Orthorhombic SrSnCdSb2 from first principles

This crystal was built from BaSnZnSb2 (Cmc21) by replacing Ba by Sr, then replacing Zn by Cd.

We optimised the atoms and lattice with plane-wave r2SCAN in VASP, keeping the symmetry. We then ran the hybrid HSE06 (VASP) on the result. For comparison we relaxed it with PBEsol (VASP) and the machine-learned potential PET-OMat-S.

Computing times, on virtual CPUs of a shared AMD EPYC server
Method | k-points | One run
r2SCAN (VASP) | 7×7×4 | not given
r2SCAN (GPAW) | 7×7×4 | 17 min on 8 CPUs
PBEsol (VASP) | 7×7×4 | not given
HSE06 (VASP) | 6×6×4 | not given
PET-OMat-S | n/a | under 1 s on 1 CPU
One run is the wall time to compute the 10-atom cell from scratch, at fixed geometry with those k-points, plus any analysis of its bands, orbitals and charges, which differs between methods. HSE06 (VASP) takes its exact exchange from every second k-point along each axis.

HSE06 tends to make a metal's bands too wide and its moments too large, so a GGA is often nearer to measurement. The density of states is a broadened average over interpolated bands, and can be 20% or more from the value at the Fermi level itself.

The crystal is orthorhombic (Cmc21). Its primitive cell in JSON:
{"lattice_angstrom": [[2.4266, -8.8763, 0.0], [2.4266, 8.8763, 0.0], [0.0, 0.0, 7.2508]], "species": ["Cd", "Cd", "Sn", "Sn", "Sb", "Sb", "Sb", "Sb", "Sr", "Sr"], "fractional": [[0.6038, 0.3962, 0.6254], [0.3962, 0.6038, 0.1254], [0.9689, 0.0311, 0.7907], [0.0311, 0.9689, 0.2907], [0.8228, 0.1772, 0.991], [0.1772, 0.8228, 0.491], [0.557, 0.443, 0.0206], [0.443, 0.557, 0.5206], [0.8103, 0.1897, 0.4784], [0.1897, 0.8103, 0.9784]]}

Method | Formation energy (eV/atom) | Volume per atom (Å³) | Bulk modulus (GPa) | Density of states within 0.4 eV of E_F (states/eV per atom)
r2SCAN | −0.491 | 31.24 | n/a | 0.13
HSE06 | n/a | n/a | n/a | 0.09
PBEsol | −0.430 | 29.79 | n/a | 0.19
PET-OMat-S | −0.420 | 31.47 | 35 | n/a

It has no band gap in r2SCAN, and the states at the Fermi level are mainly Sn p and Sb p. It has none in HSE06 either.

At 0 K, PET-OMat-S finds no imaginary vibration in a supercell of 20 atoms.